Relaxed structures: MgCd3STe3

Films of MgCd3STe3 with (11-20) faces were cut to different thicknesses. Each has the bulk's composition, and bare surfaces. Indices refer to the conventional cell of the ordered crystal (P3m1). The in-plane lattice was held at the bulk's, and all atoms relaxed.

The (11-20) surface of MgCd3STe3 (P3m1), 4.5 Å film, relaxed in HSE06:
16
Lattice="14.7006 0 0 0 7.7811 0 0 0 15.2282" pbc="T T F"
Te 0.986 3.941 6.121
Te 8.48 3.891 6.156
Te 4.731 6.597 6.152
S 12.041 6.303 6.88
Mg 10.981 4.215 7.238
Cd 3.53 4.316 7.188
Cd 7.273 6.163 7.197
Cd 14.457 6.073 7.381
Cd 14.457 2.182 7.847
Mg 10.981 0.325 7.99
Cd 3.53 0.426 8.04
Cd 7.273 2.272 8.032
S 12.041 2.413 8.348
Te 8.48 0 9.072
Te 0.986 0.05 9.107
Te 4.731 2.707 9.076

The (11-20) surface of MgCd3STe3 (P3m1), 4.5 Å film, relaxed in PBEsol:
16
Lattice="14.5258 0 0 0 7.716 0 0 0 15.2282" pbc="T T F"
Te 8.37 3.848 6.144
Te 0.972 3.919 6.125
Te 4.675 6.514 6.147
S 11.903 6.276 6.799
Cd 3.486 4.263 7.217
Cd 7.186 6.098 7.216
Mg 10.856 4.194 7.254
Cd 14.285 6.041 7.379
Cd 14.285 2.183 7.849
Mg 10.856 0.336 7.974
Cd 3.486 0.405 8.011
Cd 7.186 2.24 8.012
S 11.903 2.418 8.429
Te 0.972 0.061 9.103
Te 4.675 2.656 9.081
Te 8.37 7.706 9.084

The (11-20) surface of MgCd3STe3 (P3m1), 4.5 Å film, relaxed in r2SCAN:
16
Lattice="14.7113 0 0 0 7.7719 0 0 0 15.2282" pbc="T T F"
Te 0.993 3.931 6.113
Te 4.733 6.603 6.142
Te 8.481 3.885 6.152
S 12.056 6.291 6.885
Mg 10.986 4.207 7.239
Cd 3.531 4.325 7.195
Cd 7.267 6.153 7.204
Cd 14.475 6.056 7.389
Cd 14.475 2.171 7.839
Mg 10.986 0.321 7.989
Cd 3.531 0.439 8.033
Cd 7.267 2.267 8.024
S 12.056 2.405 8.343
Te 0.993 0.045 9.116
Te 8.481 -0.001 9.077
Te 4.733 2.717 9.086

The (11-20) surface of MgCd3STe3 (P3m1), 6.7 Å film, relaxed in HSE06:
24
Lattice="14.7006 0 0 0 7.7811 0 0 0 17.4563" pbc="T T F"
Te 0.771 3.709 6.214
Te 8.516 3.696 6.218
Te 4.637 6.692 6.2
S 11.927 6.471 6.746
Cd 7.26 6.064 6.833
Cd 3.397 4.317 6.852
Cd 14.35 6.106 6.94
Mg 11.056 4.267 7.061
Te 0.96 0.035 8.728
Mg 11.355 0.021 8.728
S 11.938 2.645 8.728
Te 4.722 2.692 8.728
Cd 7.654 2.715 8.728
Cd 14.586 2.71 8.728
Cd 3.904 7.722 8.728
Te 8.485 7.753 8.728
Mg 11.056 4.267 10.395
Cd 14.35 6.106 10.517
Cd 3.397 4.317 10.605
Cd 7.26 6.064 10.623
S 11.927 6.471 10.711
Te 0.771 3.709 11.243
Te 8.516 3.696 11.238
Te 4.637 6.692 11.257

The (11-20) surface of MgCd3STe3 (P3m1), 6.7 Å film, relaxed in PBEsol:
24
Lattice="14.5258 0 0 0 7.716 0 0 0 17.4563" pbc="T T F"
Te 8.39 3.646 6.22
Te 0.765 3.667 6.23
Te 4.577 6.635 6.215
S 11.79 6.446 6.726
Cd 3.356 4.287 6.914
Cd 7.165 5.994 6.892
Cd 14.183 6.036 6.997
Mg 10.919 4.246 7.069
Mg 11.255 0.039 8.728
Te 0.958 0.059 8.728
Te 4.675 2.634 8.728
S 11.805 2.623 8.728
Cd 7.563 2.713 8.728
Cd 14.415 2.714 8.728
Cd 3.852 7.623 8.728
Te 8.39 7.704 8.728
Mg 10.919 4.246 10.387
Cd 3.356 4.287 10.543
Cd 14.183 6.036 10.459
Cd 7.165 5.994 10.564
S 11.79 6.446 10.73
Te 8.39 3.646 11.237
Te 0.765 3.667 11.226
Te 4.577 6.635 11.241

The (11-20) surface of MgCd3STe3 (P3m1), 6.7 Å film, relaxed in r2SCAN:
24
Lattice="14.7113 0 0 0 7.7719 0 0 0 17.4563" pbc="T T F"
Te 0.77 3.703 6.21
Te 8.521 3.685 6.209
Te 4.641 6.685 6.194
S 11.939 6.464 6.749
Cd 3.388 4.324 6.878
Cd 7.256 6.042 6.855
Cd 14.36 6.092 6.97
Mg 11.064 4.26 7.056
Te 0.976 0.046 8.728
Mg 11.363 0.03 8.728
S 11.946 2.64 8.728
Te 4.733 2.685 8.728
Cd 7.665 2.726 8.728
Cd 14.597 2.72 8.728
Cd 3.919 7.701 8.728
Te 8.49 7.75 8.728
Mg 11.064 4.26 10.4
Cd 14.36 6.092 10.487
Cd 3.388 4.324 10.578
Cd 7.256 6.042 10.601
S 11.939 6.464 10.708
Te 0.77 3.703 11.246
Te 8.521 3.685 11.247
Te 4.641 6.685 11.262

The (11-20) surface of MgCd3STe3 (P3m1), 8.9 Å film, relaxed in HSE06:
32
Lattice="14.7006 0 0 0 7.7811 0 0 0 19.6845" pbc="T T F"
Te 0.77 3.754 6.083
Te 8.513 3.762 6.123
Te 4.661 6.65 6.13
Cd 3.357 4.337 6.882
Cd 7.255 6.071 6.945
S 11.9 6.394 6.908
Cd 14.319 6.032 7.081
Mg 10.932 4.247 7.3
Cd 7.533 2.659 8.497
Cd 14.547 2.654 8.503
Cd 3.779 7.77 8.537
Te 4.669 2.678 8.713
Te 0.891 0.02 8.805
Te 8.506 0.006 8.79
Mg 11.372 0.034 8.781
S 11.952 2.59 8.806
Te 0.891 3.91 10.88
Te 8.506 3.896 10.895
Mg 11.372 3.924 10.904
S 11.952 6.48 10.879
Te 4.669 6.568 10.971
Cd 3.779 3.879 11.148
Cd 7.533 6.549 11.188
Cd 14.547 6.544 11.182
Mg 10.932 0.356 12.384
Cd 14.319 2.141 12.604
Cd 7.255 2.18 12.739
Cd 3.357 0.447 12.802
S 11.9 2.503 12.776
Te 4.661 2.759 13.555
Te 0.77 7.645 13.602
Te 8.513 7.652 13.562

The (11-20) surface of MgCd3STe3 (P3m1), 8.9 Å film, relaxed in PBEsol:
32
Lattice="14.5258 0 0 0 7.716 0 0 0 19.6845" pbc="T T F"
Te 0.772 3.718 6.105
Te 8.378 3.718 6.131
Te 4.61 6.597 6.161
S 11.754 6.356 6.882
Cd 3.318 4.316 6.952
Cd 7.162 6.001 7.025
Cd 14.144 5.952 7.144
Mg 10.771 4.228 7.345
Cd 7.439 2.648 8.51
Cd 14.387 2.651 8.511
Cd 3.727 7.682 8.553
Te 4.612 2.632 8.733
Te 0.878 0.029 8.819
Te 8.415 0.019 8.813
Mg 11.277 0.042 8.779
S 11.825 2.567 8.82
Te 0.878 3.887 10.865
Te 8.415 3.877 10.872
Mg 11.277 3.9 10.906
S 11.825 6.425 10.865
Te 4.612 6.49 10.951
Cd 3.727 3.824 11.132
Cd 7.439 6.506 11.174
Cd 14.387 6.509 11.174
Mg 10.771 0.37 12.34
Cd 14.144 2.094 12.541
Cd 3.318 0.458 12.732
Cd 7.162 2.143 12.659
S 11.754 2.498 12.802
Te 4.61 2.739 13.524
Te 0.772 7.576 13.58
Te 8.378 7.576 13.553

The (11-20) surface of MgCd3STe3 (P3m1), 8.9 Å film, relaxed in r2SCAN:
32
Lattice="14.7113 0 0 0 7.7719 0 0 0 19.6845" pbc="T T F"
Te 0.772 3.748 6.075
Te 8.513 3.754 6.111
Te 4.664 6.644 6.127
Cd 3.347 4.346 6.909
S 11.916 6.382 6.918
Cd 7.247 6.048 6.975
Cd 14.334 6.007 7.119
Mg 10.935 4.238 7.293
Cd 7.54 2.666 8.496
Cd 14.557 2.663 8.5
Cd 3.787 7.751 8.54
Te 4.677 2.671 8.713
Te 0.898 0.03 8.812
Te 8.514 0.011 8.791
Mg 11.384 0.038 8.786
S 11.96 2.586 8.801
Te 0.898 3.916 10.872
Te 8.514 3.897 10.894
Mg 11.384 3.924 10.899
S 11.96 6.472 10.884
Te 4.677 6.557 10.972
Cd 3.787 3.866 11.145
Cd 14.557 6.549 11.185
Cd 7.54 6.552 11.189
Mg 10.935 0.352 12.392
Cd 14.334 2.121 12.565
Cd 7.247 2.162 12.71
Cd 3.347 0.46 12.775
S 11.916 2.496 12.766
Te 4.664 2.758 13.557
Te 0.772 7.634 13.609
Te 8.513 7.64 13.573

The (11-20) surface of MgCd3STe3 (P3m1), 11.1 Å film, relaxed in HSE06:
40
Lattice="14.7006 0 0 0 7.7811 0 0 0 21.9127" pbc="T T F"
Te 0.72 3.717 6.099
Te 4.631 6.653 6.089
Te 8.518 3.724 6.163
Cd 3.323 4.339 6.812
Cd 7.231 6.052 6.849
Cd 14.266 6.016 7.018
S 11.851 6.384 7.012
Mg 10.896 4.235 7.401
Cd 3.794 7.763 8.529
Te 0.908 0.032 8.649
Te 4.664 2.675 8.624
Cd 7.536 2.682 8.576
Cd 14.521 2.652 8.556
Te 8.486 0.018 8.654
Mg 11.33 0.021 8.906
S 11.938 2.571 8.904
Te 0.792 3.882 10.956
Cd 3.659 3.901 10.956
Te 8.576 3.903 10.956
Mg 11.451 3.925 10.956
Cd 7.497 6.525 10.956
S 11.974 6.489 10.956
Te 4.65 6.551 10.956
Cd 14.561 6.566 10.956
Mg 11.33 0.021 13.006
S 11.938 2.571 13.009
Te 0.908 0.032 13.264
Te 8.486 0.018 13.259
Te 4.664 2.675 13.289
Cd 7.536 2.682 13.336
Cd 14.521 2.652 13.356
Cd 3.794 7.763 13.384
Mg 10.896 4.235 14.511
Cd 14.266 6.016 14.894
S 11.851 6.384 14.9
Cd 3.323 4.339 15.101
Cd 7.231 6.052 15.064
Te 8.518 3.724 15.75
Te 0.72 3.717 15.814
Te 4.631 6.653 15.823

The (11-20) surface of MgCd3STe3 (P3m1), 11.1 Å film, relaxed in PBEsol:
40
Lattice="14.5258 0 0 0 7.716 0 0 0 21.9127" pbc="T T F"
Te 0.724 3.677 6.134
Te 4.569 6.608 6.132
Te 8.375 3.676 6.187
Cd 3.284 4.321 6.897
Cd 7.127 5.984 6.932
S 11.698 6.35 7
Cd 14.088 5.932 7.095
Mg 10.729 4.217 7.449
Cd 14.358 2.642 8.571
Cd 7.443 2.674 8.611
Cd 3.747 7.68 8.562
Te 0.9 0.039 8.669
Te 8.387 0.029 8.676
Te 4.609 2.636 8.658
Mg 11.223 0.03 8.918
S 11.808 2.545 8.911
Te 0.779 3.847 10.956
Cd 3.611 3.864 10.956
Te 8.497 3.875 10.956
Mg 11.371 3.898 10.956
S 11.847 6.429 10.956
Te 4.602 6.484 10.956
Cd 7.421 6.47 10.956
Cd 14.407 6.516 10.956
Mg 11.223 0.03 12.995
S 11.808 2.545 13.002
Te 0.9 0.039 13.243
Te 8.387 0.029 13.237
Te 4.609 2.636 13.254
Cd 14.358 2.642 13.342
Cd 7.443 2.674 13.302
Cd 3.747 7.68 13.351
Mg 10.729 4.217 14.463
Cd 14.088 5.932 14.818
S 11.698 6.35 14.912
Cd 3.284 4.321 15.016
Cd 7.127 5.984 14.981
Te 8.375 3.676 15.726
Te 0.724 3.677 15.778
Te 4.569 6.608 15.781

The (11-20) surface of MgCd3STe3 (P3m1), 11.1 Å film, relaxed in r2SCAN:
40
Lattice="14.7113 0 0 0 7.7719 0 0 0 21.9127" pbc="T T F"
Te 0.723 3.708 6.095
Te 4.635 6.649 6.087
Te 8.518 3.714 6.156
Cd 3.313 4.352 6.84
Cd 7.223 6.028 6.878
S 11.864 6.371 7.021
Cd 14.279 5.989 7.056
Mg 10.899 4.224 7.398
Cd 3.804 7.748 8.53
Te 4.67 2.674 8.627
Cd 7.54 2.688 8.579
Cd 14.532 2.657 8.555
Te 0.919 0.039 8.652
Te 8.493 0.022 8.654
Mg 11.339 0.025 8.909
S 11.947 2.565 8.904
Te 0.791 3.882 10.956
Cd 3.657 3.895 10.956
Te 8.589 3.9 10.956
Mg 11.467 3.924 10.956
Te 4.658 6.542 10.956
Cd 7.505 6.52 10.956
S 11.983 6.483 10.956
Cd 14.572 6.57 10.956
Mg 11.339 0.025 13.004
S 11.947 2.565 13.009
Te 0.919 0.039 13.261
Te 8.493 0.022 13.259
Te 4.67 2.674 13.286
Cd 7.54 2.688 13.334
Cd 14.532 2.657 13.358
Cd 3.804 7.748 13.382
Mg 10.899 4.224 14.514
Cd 14.279 5.989 14.857
S 11.864 6.371 14.892
Cd 7.223 6.028 15.035
Cd 3.313 4.352 15.073
Te 0.723 3.708 15.818
Te 8.518 3.714 15.756
Te 4.635 6.649 15.826
